Relaxed structures from a DFT study of interstitial Si in Y3Al5O12 (Ia-3d)

They can include metastable forms and reference structures, such as a clean host or a free molecule. Learned potentials proposed many of the starting structures, and made any amorphous part.

A periodic cell (Al20O48SiY12, charge +3, net moment 1 μB), relaxed in HSE06:
81
Lattice="6.0052 6.0052 -6.0052 6.0052 6.0052 6.0052 6.0052 -6.0052 -6.0052" pbc="T T T"
Al 11.982 -0.008 -11.963
O 11.649 0.62 -10.245
Al 10.525 -0.001 -9.021
Al 9.06 2.94 -9.013
Al 14.96 2.985 -8.995
O 13.202 2.38 -8.667
O 9.418 1.216 -8.392
Al 12.015 3.019 -7.534
O 8.381 3.383 -7.268
O 7.79 -0.371 -6.636
O 11.43 1.82 -6.356
O 12.626 4.236 -6.414
Al 11.987 0.07 -6.136
Al 8.975 4.535 -6.058
Al 9.016 -1.475 -6.001
Al 6.007 0.041 -5.973
Y 8.979 1.525 -6.022
Y 14.993 4.498 -6.021
O 6.628 1.799 -5.649
O 7.784 5.717 -5.466
O 10.26 -0.322 -5.389
O 13.811 6.374 -5.43
O 8.372 -2.639 -4.818
O 14.426 2.67 -4.768
O 9.58 3.395 -4.827
Y 11.936 3.138 -4.586
Y 6.012 -2.977 -4.503
Al 6.048 3.041 -4.542
O 6.34 -0.604 -4.221
O 11.693 5.392 -4.197
O 12.583 0.62 -4.085
O 8.593 1.216 -3.628
O 15.354 4.813 -3.591
O 9.389 7.205 -3.616
O 4.859 2.458 -3.392
O 7.236 3.661 -3.397
O 13.229 8.325 -3.383
Y 4.465 0.009 -3.001
Al 7.447 0.013 -3.012
Y 10.35 -0.027 -3.019
Al 8.965 3.007 -3.049
Al 3.14 3.051 -3.017
Y 7.538 6.007 -3.044
Al 10.528 6.011 -3.009
Y 13.539 6.088 -3.025
O 4.792 -2.39 -2.663
O 10.771 2.338 -2.691
O 13.156 3.242 -2.63
O 8.585 -1.204 -2.41
O 9.433 4.767 -2.407
O 2.813 1.307 -2.293
Al 13.118 1.301 -2.332
O 6.335 0.644 -1.808
O 5.667 5.393 -1.811
O 11.652 6.612 -1.788
Y 6.025 3.006 -1.538
Al 11.779 3.158 -1.512
Y 11.949 8.905 -1.509
O 8.392 2.66 -1.226
O 3.681 3.437 -1.2
O 9.575 8.636 -1.209
O 4.25 -0.373 -0.578
O 10.237 0.35 -0.647
O 12.545 1.78 -0.613
O 7.783 6.37 -0.61
O 11.355 4.282 -0.324
Y 9.066 4.53 -0.073
Al 6.038 0.012 -0.04
Al 9.012 1.502 -0.027
Al 8.982 7.519 0.027
Y 3.158 1.535 0.063
O 5.438 1.822 0.349
O 11.453 10.233 0.284
O 6.665 4.354 0.595
O 10.21 6.401 0.619
O 9.63 2.635 1.184
Al 5.957 2.964 1.555
O 8.636 4.767 2.345
Si 7.054 5.083 2.409
O 4.7 3.556 2.65
O 6.533 5.597 4.048

A periodic cell (Al20O48SiY12, charge +2), relaxed in HSE06:
81
Lattice="6.0052 6.0052 -6.0052 6.0052 6.0052 6.0052 6.0052 -6.0052 -6.0052" pbc="T T T"
Al 11.997 0 -11.984
O 11.639 0.638 -10.281
Al 10.513 0.023 -9.062
Al 9.038 2.94 -9.022
Al 14.938 2.966 -8.99
O 13.187 2.374 -8.672
O 9.414 1.22 -8.392
Al 12.003 2.999 -7.529
O 8.366 3.394 -7.266
O 7.786 -0.371 -6.628
O 11.438 1.783 -6.351
O 12.616 4.221 -6.411
Al 11.994 -0.008 -6.19
Al 8.977 4.539 -6.052
Al 9.011 -1.478 -6.001
Al 5.988 0.044 -5.968
Y 8.987 1.521 -6.033
Y 15 4.495 -6.03
O 6.623 1.793 -5.664
O 10.273 -0.341 -5.394
O 7.802 5.727 -5.437
O 13.819 6.359 -5.441
O 8.348 -2.635 -4.821
O 14.421 2.68 -4.757
O 9.59 3.384 -4.839
Al 6.049 3.037 -4.557
Y 11.964 3.095 -4.584
Y 6.005 -2.973 -4.512
O 6.338 -0.594 -4.213
O 11.686 5.372 -4.193
O 12.632 0.652 -3.972
O 8.622 1.189 -3.647
O 15.352 4.823 -3.611
O 9.361 7.182 -3.605
O 4.853 2.457 -3.415
O 7.25 3.636 -3.415
O 13.24 8.275 -3.399
Al 8.983 2.988 -3.054
Y 7.524 5.987 -3.07
Y 10.387 -0.079 -3.046
Y 4.462 0.02 -2.999
Al 7.458 0.012 -3.007
Al 3.158 3.068 -3.011
Al 10.517 6.002 -3.012
Y 13.528 6.085 -3.035
O 4.783 -2.403 -2.657
O 10.782 2.354 -2.696
O 13.159 3.291 -2.61
O 8.582 -1.211 -2.403
O 9.423 4.758 -2.407
O 2.83 1.339 -2.259
Al 13.133 1.369 -2.289
O 5.653 5.418 -1.886
O 6.343 0.638 -1.799
O 11.638 6.598 -1.788
Y 11.929 8.882 -1.551
Y 6.047 2.98 -1.528
Al 11.758 3.202 -1.51
O 8.433 2.624 -1.256
O 3.69 3.452 -1.199
O 9.561 8.625 -1.198
O 10.24 0.342 -0.655
O 4.253 -0.37 -0.573
O 12.535 1.855 -0.583
O 7.776 6.391 -0.618
O 11.323 4.305 -0.311
Y 8.995 4.526 -0.06
Al 6.037 0.021 -0.019
Al 9.021 1.491 -0.036
Al 8.968 7.518 0.044
Y 3.209 1.552 0.094
O 6.638 4.254 0.249
O 11.461 10.229 0.269
O 5.458 1.833 0.403
O 10.192 6.4 0.631
O 9.613 2.634 1.181
Al 6.017 3.129 1.554
O 8.647 4.788 2.379
O 4.626 3.494 2.637
Si 7.052 5.087 2.63
O 6.576 5.692 4.2

A periodic cell (Al20O48SiY12, charge +1, net moment 1 μB), relaxed in HSE06:
81
Lattice="6.0052 6.0052 -6.0052 6.0052 6.0052 6.0052 6.0052 -6.0052 -6.0052" pbc="T T T"
O 11.522 0.72 -10.191
Al 10.509 -0.002 -8.979
O 13.241 2.418 -8.673
O 9.35 1.185 -8.381
Al 12.028 2.98 -7.52
O 8.112 3.22 -7.349
O 7.813 -0.397 -6.622
O 6.524 -4.017 -6.38
O 11.474 1.73 -6.429
O 12.709 4.16 -6.381
Al 7.535 4.591 -6.396
Y 9.03 1.514 -6.067
Al 9.047 -1.492 -6.019
Al 6.024 -0.054 -5.985
Y 14.982 4.473 -6.027
O 5.812 4.151 -5.758
O 6.622 1.67 -5.645
O 10.257 -0.353 -5.429
O 7.528 6.07 -5.401
O 13.832 6.333 -5.405
Si 9.616 4.702 -5.25
O 8.456 -2.625 -4.803
O 14.479 2.604 -4.774
O 9.96 3.152 -4.78
Y 6.009 -2.94 -4.484
Al 6.108 2.903 -4.517
Y 12.18 2.86 -4.505
O 11.712 5.307 -4.256
O 6.401 -0.642 -4.189
O 12.424 0.57 -4.22
O 15.441 4.771 -3.656
O 8.696 1.181 -3.608
O 9.435 7.293 -3.519
O 13.177 8.283 -3.471
O 4.862 2.409 -3.39
O 7.334 3.55 -3.426
Al 10.469 5.912 -3.1
Y 7.554 6.009 -3.079
Al 9.003 -2.98 -3.011
Y 4.543 -0.06 -2.989
Al 7.551 -0.016 -3.006
Y 10.553 -0.02 -3.034
Al 3.086 3.002 -2.996
Y 13.534 5.938 -3.015
Al 14.96 8.968 -3.035
Al 9.076 2.924 -2.928
O 4.759 -2.425 -2.603
O 10.852 2.352 -2.598
O 13.28 3.61 -2.643
O 8.687 -1.218 -2.393
O 2.731 1.208 -2.374
O 9.404 4.719 -2.316
O 5.701 5.365 -1.85
O 6.413 0.577 -1.798
O 11.629 6.477 -1.838
Y 11.864 8.654 -1.628
Y 6.059 2.998 -1.535
Al 11.994 3.138 -1.529
O 8.403 2.591 -1.204
O 3.663 3.383 -1.222
O 9.627 8.645 -1.181
O 10.198 0.342 -0.609
O 7.83 6.365 -0.618
O 4.356 -0.483 -0.535
O 11.37 4.269 -0.343
Al 6.04 5.981 -0.057
Al 6.114 -0.011 -0.023
Al 11.857 0.377 0.05
Y 3.077 1.546 0.029
Al 8.996 1.497 0.024
Y 9.023 4.504 -0.014
Al 9.038 7.473 0.007
O 5.418 1.771 0.325
O 6.626 4.207 0.331
O 10.24 6.363 0.643
O 9.591 2.64 1.211
Al 6.004 3.004 1.451
O 8.65 4.774 2.413
O 4.832 3.647 2.622
Al 7.588 6.046 2.973
O 6.553 5.492 4.3

A periodic cell (Al20O48SiY12), relaxed in HSE06:
81
Lattice="6.0052 6.0052 -6.0052 6.0052 6.0052 6.0052 6.0052 -6.0052 -6.0052" pbc="T T T"
O 11.528 0.709 -10.201
Al 10.521 0.001 -8.979
O 13.233 2.427 -8.676
O 9.365 1.187 -8.387
Al 12.022 2.986 -7.519
O 7.999 3.14 -7.463
O 7.812 -0.374 -6.609
O 6.546 -4.027 -6.365
O 11.465 1.749 -6.421
O 12.725 4.157 -6.395
Al 7.556 4.522 -6.434
Y 9.014 1.59 -6.053
Al 9.048 -1.473 -6.015
Al 6.015 -0.055 -5.987
Y 15.003 4.484 -6.017
Al 12.114 5.979 -6.016
O 5.784 4.16 -5.778
O 6.598 1.674 -5.643
O 10.252 -0.326 -5.428
O 7.551 6.058 -5.391
O 13.851 6.327 -5.433
Si 9.494 4.684 -5.252
O 8.457 -2.606 -4.797
O 14.488 2.612 -4.763
O 9.986 3.152 -4.699
Y 6.004 -2.953 -4.482
Al 6.114 2.928 -4.526
Y 12.177 2.899 -4.498
O 6.393 -0.641 -4.178
O 12.429 0.583 -4.219
O 11.808 5.302 -4.25
O 8.689 1.191 -3.601
O 15.449 4.771 -3.647
O 9.454 7.334 -3.488
O 13.158 8.232 -3.545
O 4.872 2.425 -3.391
O 7.333 3.564 -3.414
Al 10.441 5.859 -3.205
Y 7.589 5.999 -3.1
Al 14.928 8.944 -3.063
Al 8.994 -2.961 -3.006
Al 7.547 -0.009 -3.003
Y 10.559 -0.002 -3.033
Al 3.094 3.001 -2.986
Y 13.532 5.94 -2.996
Y 4.541 -0.083 -2.946
Al 9.099 2.938 -2.921
O 4.745 -2.432 -2.602
O 10.866 2.329 -2.556
O 13.293 3.598 -2.621
O 8.693 -1.203 -2.394
O 2.743 1.208 -2.377
O 9.419 4.708 -2.261
O 11.603 6.437 -1.858
O 6.413 0.581 -1.795
O 5.71 5.376 -1.848
Y 11.828 8.591 -1.665
Y 6.06 3.001 -1.536
Al 12.01 3.129 -1.509
O 8.398 2.589 -1.205
O 3.668 3.394 -1.213
O 9.606 8.658 -1.173
O 10.216 0.347 -0.611
O 7.824 6.377 -0.607
O 4.362 -0.475 -0.529
O 11.384 4.257 -0.321
Al 6.034 5.998 -0.057
Al 11.888 0.347 0.04
Al 9.005 1.495 0.012
Y 9.024 4.51 -0.018
Al 9.034 7.479 0.015
Y 3.096 1.53 0.059
O 5.412 1.777 0.314
O 6.619 4.22 0.326
O 10.234 6.362 0.645
O 9.594 2.639 1.203
Al 5.992 3.01 1.433
O 8.639 4.768 2.411
O 4.84 3.67 2.618
Al 7.591 6.054 2.974
O 6.563 5.51 4.305

A periodic cell (Al20O48SiY12, charge +4), relaxed in DD-RSH-CAM:
81
Lattice="6.0052 6.0052 -6.0052 6.0052 6.0052 6.0052 6.0052 -6.0052 -6.0052" pbc="T T T"
Al 11.93 -0.002 -11.84
O 11.644 0.618 -10.181
Al 10.506 -0.007 -8.98
Al 9.076 2.953 -9.005
Al 14.971 2.986 -8.986
O 13.21 2.396 -8.653
O 9.408 1.23 -8.407
Al 12.021 3.046 -7.534
O 8.427 3.392 -7.27
O 7.8 -0.36 -6.626
O 11.421 1.858 -6.373
O 12.618 4.242 -6.4
Al 11.936 0.145 -6.166
Al 8.973 4.539 -6.053
Al 9.017 -1.473 -6.01
Al 6.031 0.042 -5.988
Y 8.955 1.546 -6.017
Y 14.968 4.491 -6.015
O 6.619 1.809 -5.647
O 7.755 5.71 -5.497
O 10.253 -0.296 -5.404
O 13.801 6.386 -5.425
O 8.389 -2.644 -4.825
O 14.479 2.674 -4.773
O 9.555 3.403 -4.818
Y 11.909 3.15 -4.574
Y 6.027 -2.952 -4.473
Al 6.049 3.04 -4.538
O 6.344 -0.599 -4.231
O 11.701 5.41 -4.186
O 12.637 0.753 -4.126
O 8.577 1.218 -3.61
O 9.394 7.203 -3.608
O 15.337 4.816 -3.549
O 4.861 2.459 -3.393
O 7.224 3.657 -3.389
O 13.211 8.433 -3.351
Al 8.951 3.01 -3.051
Y 4.483 0.006 -3.008
Al 7.442 0.01 -3.019
Y 10.326 -0.025 -3.022
Al 3.132 3.042 -3.023
Y 7.544 6.007 -3.013
Al 10.534 6.01 -3.004
Y 13.541 6.127 -3.03
O 4.807 -2.378 -2.673
O 10.722 2.357 -2.691
O 13.148 3.155 -2.63
O 8.585 -1.198 -2.427
Al 13.142 1.246 -2.358
O 9.424 4.783 -2.413
O 2.826 1.274 -2.299
O 6.331 0.622 -1.811
O 5.662 5.391 -1.778
O 11.665 6.611 -1.798
Y 6.005 2.966 -1.58
Al 11.788 3.08 -1.52
Y 11.945 8.917 -1.478
O 8.371 2.675 -1.201
O 3.665 3.422 -1.2
O 9.556 8.632 -1.207
O 12.509 1.637 -0.694
O 10.232 0.336 -0.615
O 4.248 -0.367 -0.546
O 7.769 6.32 -0.538
O 11.418 4.234 -0.344
Y 9.173 4.509 -0.116
Al 6.036 0.002 -0.039
Al 9.001 1.504 -0.018
Al 8.99 7.509 0.031
Y 3.156 1.526 0.063
O 5.449 1.834 0.329
O 11.461 10.244 0.301
O 10.234 6.388 0.575
O 6.569 4.425 0.906
O 9.639 2.635 1.178
Al 5.899 2.89 1.593
Si 7.164 5.233 2.214
O 8.682 4.78 2.273
O 4.721 3.563 2.679
O 6.535 5.367 3.728

A periodic cell (Al20O48SiY12, charge +3, net moment 1 μB), relaxed in DD-RSH-CAM:
81
Lattice="6.0052 6.0052 -6.0052 6.0052 6.0052 6.0052 6.0052 -6.0052 -6.0052" pbc="T T T"
Al 11.982 -0.014 -11.955
O 11.647 0.602 -10.244
Al 10.519 -0.001 -9.021
Al 9.063 2.941 -9.011
Al 14.962 2.987 -8.996
O 13.202 2.398 -8.672
O 9.415 1.218 -8.411
Al 12.016 3.021 -7.536
O 8.404 3.379 -7.265
O 7.793 -0.367 -6.621
O 11.444 1.824 -6.359
O 12.611 4.232 -6.409
Al 11.984 0.075 -6.152
Al 8.976 4.536 -6.059
Al 9.017 -1.472 -6.002
Al 6.006 0.036 -5.977
Y 8.973 1.528 -6.02
Y 14.986 4.495 -6.022
O 6.609 1.797 -5.653
O 7.788 5.718 -5.478
O 10.257 -0.315 -5.401
O 13.81 6.371 -5.444
O 8.384 -2.64 -4.823
O 14.455 2.673 -4.771
O 9.565 3.394 -4.83
Y 11.921 3.134 -4.582
Y 6.014 -2.974 -4.502
Al 6.05 3.039 -4.545
O 6.336 -0.597 -4.223
O 11.693 5.398 -4.189
O 12.59 0.634 -4.066
O 8.589 1.212 -3.617
O 15.344 4.816 -3.571
O 9.383 7.198 -3.603
O 4.865 2.475 -3.391
O 7.234 3.646 -3.398
O 13.223 8.34 -3.377
Y 4.466 0.003 -3.002
Al 7.444 0.011 -3.017
Y 10.349 -0.015 -3.016
Al 8.96 3.009 -3.048
Al 3.149 3.05 -3.02
Y 7.535 6.006 -3.047
Al 10.525 6.007 -3.006
Y 13.536 6.106 -3.035
O 4.796 -2.4 -2.67
O 10.741 2.366 -2.692
O 13.142 3.191 -2.635
O 8.589 -1.197 -2.424
O 9.416 4.777 -2.418
O 2.837 1.315 -2.288
Al 13.146 1.292 -2.317
O 6.331 0.627 -1.811
O 5.666 5.407 -1.817
O 11.652 6.6 -1.792
Y 6.025 3 -1.544
Al 11.778 3.131 -1.514
Y 11.937 8.893 -1.51
O 8.396 2.66 -1.221
O 3.673 3.439 -1.197
O 9.56 8.638 -1.207
O 4.249 -0.37 -0.56
O 10.232 0.347 -0.632
O 12.535 1.763 -0.623
O 7.782 6.372 -0.594
O 11.372 4.266 -0.333
Y 9.072 4.527 -0.077
Al 6.039 0.009 -0.042
Al 9.009 1.503 -0.025
Al 8.983 7.519 0.028
Y 3.18 1.538 0.078
O 11.47 10.229 0.28
O 5.459 1.834 0.35
O 6.658 4.373 0.609
O 10.206 6.391 0.603
O 9.617 2.637 1.182
Al 5.961 2.982 1.559
O 8.632 4.769 2.351
Si 7.057 5.107 2.407
O 4.695 3.535 2.652
O 6.55 5.6 4.035

A periodic cell (Al20O48SiY12, charge +2), relaxed in DD-RSH-CAM:
81
Lattice="6.0052 6.0052 -6.0052 6.0052 6.0052 6.0052 6.0052 -6.0052 -6.0052" pbc="T T T"
O 11.637 0.625 -10.289
Al 10.506 0.026 -9.075
Al 9.042 2.943 -9.019
Al 14.94 2.968 -8.993
O 13.188 2.391 -8.68
O 9.409 1.221 -8.418
Al 12.005 2.998 -7.532
O 8.393 3.386 -7.259
O 7.789 -0.363 -6.615
O 11.451 1.783 -6.357
O 12.605 4.21 -6.404
Al 11.983 -0.015 -6.231
Al 9.01 -1.473 -6.005
Al 5.986 0.038 -5.971
Y 8.981 1.524 -6.03
Al 8.981 4.538 -6.05
Y 14.991 4.49 -6.032
Al 5.997 5.994 -5.978
O 6.599 1.789 -5.668
O 13.819 6.354 -5.454
O 10.272 -0.335 -5.41
O 7.811 5.727 -5.437
O 8.36 -2.635 -4.83
O 14.447 2.684 -4.758
O 9.579 3.382 -4.841
Al 6.05 3.034 -4.56
Y 11.957 3.082 -4.575
Y 6.005 -2.97 -4.516
O 6.332 -0.587 -4.216
O 11.687 5.375 -4.185
O 12.649 0.684 -3.909
O 8.616 1.183 -3.639
O 15.341 4.827 -3.597
O 9.359 7.176 -3.592
O 4.86 2.474 -3.414
O 7.248 3.617 -3.417
O 13.23 8.304 -3.39
Al 8.978 2.99 -3.054
Y 7.522 5.983 -3.084
Y 13.523 6.106 -3.051
Y 10.387 -0.068 -3.049
Y 4.461 0.012 -3.002
Al 7.455 0.007 -3.014
Al 3.172 3.071 -3.011
Al 10.513 5.995 -3.012
O 4.79 -2.416 -2.665
O 10.749 2.387 -2.697
O 13.149 3.249 -2.609
O 8.586 -1.205 -2.417
O 9.402 4.77 -2.418
Al 13.172 1.371 -2.254
O 2.865 1.352 -2.245
O 5.65 5.436 -1.909
O 6.339 0.614 -1.804
O 11.637 6.585 -1.796
Y 11.907 8.863 -1.551
Y 6.052 2.967 -1.529
Al 11.756 3.178 -1.513
O 8.438 2.622 -1.254
O 3.687 3.461 -1.196
O 9.543 8.623 -1.195
O 4.254 -0.37 -0.557
O 10.237 0.336 -0.645
O 12.522 1.846 -0.586
O 7.769 6.391 -0.594
O 11.338 4.295 -0.322
Y 8.993 4.522 -0.066
Al 6.039 0.013 -0.021
Al 9.02 1.491 -0.037
Al 8.964 7.516 0.047
Y 3.24 1.556 0.113
O 6.616 4.259 0.227
O 11.475 10.224 0.265
O 5.477 1.837 0.403
O 10.184 6.388 0.616
O 9.593 2.639 1.177
Al 6.017 3.156 1.552
O 8.635 4.79 2.405
O 4.624 3.479 2.637
Si 7.053 5.125 2.656
O 6.615 5.691 4.22

A periodic cell (Al20O48SiY12, charge +1, net moment 1 μB), relaxed in DD-RSH-CAM:
81
Lattice="6.0052 6.0052 -6.0052 6.0052 6.0052 6.0052 6.0052 -6.0052 -6.0052" pbc="T T T"
O 11.509 0.712 -10.182
Al 10.501 0 -8.974
O 13.24 2.435 -8.68
O 9.341 1.183 -8.387
Al 12.033 2.976 -7.519
O 8.089 3.208 -7.357
O 7.817 -0.401 -6.609
O 6.476 -4.003 -6.373
O 11.496 1.726 -6.429
O 12.704 4.151 -6.376
Al 7.525 4.604 -6.402
Y 9.027 1.51 -6.074
Al 9.048 -1.496 -6.021
Al 6.027 -0.055 -5.979
Y 14.963 4.473 -6.036
O 5.85 4.12 -5.761
O 6.618 1.653 -5.636
O 10.255 -0.355 -5.446
O 7.504 6.095 -5.407
O 13.833 6.334 -5.418
Si 9.617 4.673 -5.312
O 8.476 -2.634 -4.808
O 14.492 2.609 -4.775
O 9.976 3.157 -4.801
Y 6.004 -2.933 -4.478
Al 6.121 2.892 -4.516
Y 12.182 2.851 -4.502
O 6.402 -0.637 -4.181
O 12.422 0.562 -4.208
O 11.708 5.337 -4.249
O 8.708 1.176 -3.588
O 15.429 4.777 -3.634
O 9.43 7.275 -3.514
O 13.174 8.293 -3.481
O 4.867 2.428 -3.39
O 7.339 3.522 -3.417
Al 10.48 5.916 -3.091
Y 7.54 6.009 -3.09
Al 9.003 -2.987 -3.017
Y 4.546 -0.057 -2.989
Al 7.555 -0.017 -3.005
Y 10.559 -0.026 -3.038
Al 3.088 3.004 -2.995
Y 13.528 5.939 -3.014
Al 14.945 8.969 -3.035
Al 9.077 2.919 -2.916
O 4.763 -2.435 -2.597
O 10.847 2.374 -2.601
O 13.269 3.599 -2.644
O 8.694 -1.218 -2.409
O 2.734 1.205 -2.388
O 9.397 4.728 -2.349
O 5.701 5.375 -1.854
O 6.419 0.568 -1.802
O 11.631 6.474 -1.837
Y 11.869 8.652 -1.623
Y 6.057 2.999 -1.538
Al 11.985 3.147 -1.528
O 8.424 2.598 -1.195
O 3.649 3.378 -1.221
O 9.615 8.643 -1.178
O 10.193 0.335 -0.587
O 7.835 6.361 -0.594
O 4.393 -0.468 -0.522
O 11.379 4.279 -0.342
Al 6.042 5.98 -0.061
Al 6.121 -0.005 -0.021
Y 3.085 1.544 0.03
Al 8.997 1.499 0.03
Y 9.025 4.508 -0.015
Al 9.04 7.475 0.013
Al 11.849 0.403 0.063
O 5.428 1.782 0.319
O 6.612 4.207 0.325
O 10.238 6.363 0.637
O 9.577 2.645 1.215
Al 6.006 3.006 1.448
O 8.655 4.777 2.427
O 4.833 3.625 2.624
Al 7.589 6.043 2.977
O 6.556 5.502 4.297

A periodic cell (Al20O48SiY12), relaxed in DD-RSH-CAM:
81
Lattice="6.0052 6.0052 -6.0052 6.0052 6.0052 6.0052 6.0052 -6.0052 -6.0052" pbc="T T T"
O 11.527 0.699 -10.2
Al 10.519 0.004 -8.98
O 13.23 2.449 -8.677
O 9.36 1.188 -8.399
Al 12.026 2.983 -7.514
O 7.989 3.144 -7.465
O 7.818 -0.375 -6.6
Al 7.544 4.54 -6.455
O 6.502 -4.021 -6.356
O 11.481 1.75 -6.415
O 12.717 4.152 -6.388
Y 9.017 1.585 -6.061
Al 9.05 -1.475 -6.019
Al 6.019 -0.057 -5.981
Y 14.983 4.48 -6.02
Al 12.119 5.984 -6.011
O 5.826 4.135 -5.787
O 6.598 1.661 -5.638
O 10.251 -0.325 -5.448
O 7.533 6.07 -5.413
O 13.85 6.329 -5.45
Si 9.507 4.682 -5.267
O 8.478 -2.612 -4.804
O 14.497 2.615 -4.765
O 9.986 3.164 -4.704
Y 6.002 -2.949 -4.474
Al 6.124 2.919 -4.531
Y 12.18 2.889 -4.49
O 6.392 -0.637 -4.171
O 12.421 0.574 -4.209
O 11.81 5.323 -4.244
O 8.698 1.183 -3.584
O 15.437 4.78 -3.629
O 9.444 7.331 -3.473
O 13.153 8.242 -3.545
O 4.879 2.446 -3.393
O 7.338 3.538 -3.415
Al 10.438 5.863 -3.204
Y 7.589 5.992 -3.122
Al 8.99 -2.965 -3.009
Al 7.55 -0.011 -3.002
Y 10.556 -0.008 -3.037
Al 3.098 3.004 -2.986
Y 13.529 5.939 -2.995
Y 4.545 -0.091 -2.943
Al 9.1 2.932 -2.911
O 4.749 -2.439 -2.594
O 10.864 2.348 -2.561
O 13.287 3.588 -2.619
O 8.692 -1.207 -2.402
O 2.751 1.206 -2.398
O 9.419 4.708 -2.273
O 5.713 5.385 -1.856
O 11.605 6.43 -1.86
O 6.415 0.566 -1.797
Y 11.822 8.592 -1.659
Y 6.063 3.005 -1.54
Al 12.006 3.128 -1.508
O 8.415 2.589 -1.198
O 3.654 3.385 -1.211
O 9.593 8.657 -1.165
O 10.212 0.336 -0.595
O 7.827 6.372 -0.581
O 4.384 -0.464 -0.508
O 11.399 4.264 -0.323
Al 6.036 5.998 -0.065
Al 11.881 0.359 0.044
Al 9.009 1.494 0.015
Y 9.026 4.513 -0.025
Al 9.035 7.477 0.021
Y 3.104 1.526 0.069
O 5.421 1.788 0.313
O 6.604 4.219 0.322
O 10.235 6.361 0.632
O 9.58 2.641 1.204
Al 5.993 3.013 1.435
O 8.642 4.773 2.427
O 4.839 3.657 2.619
Al 8.909 2.939 2.94
Al 7.592 6.056 2.973
O 6.565 5.524 4.297
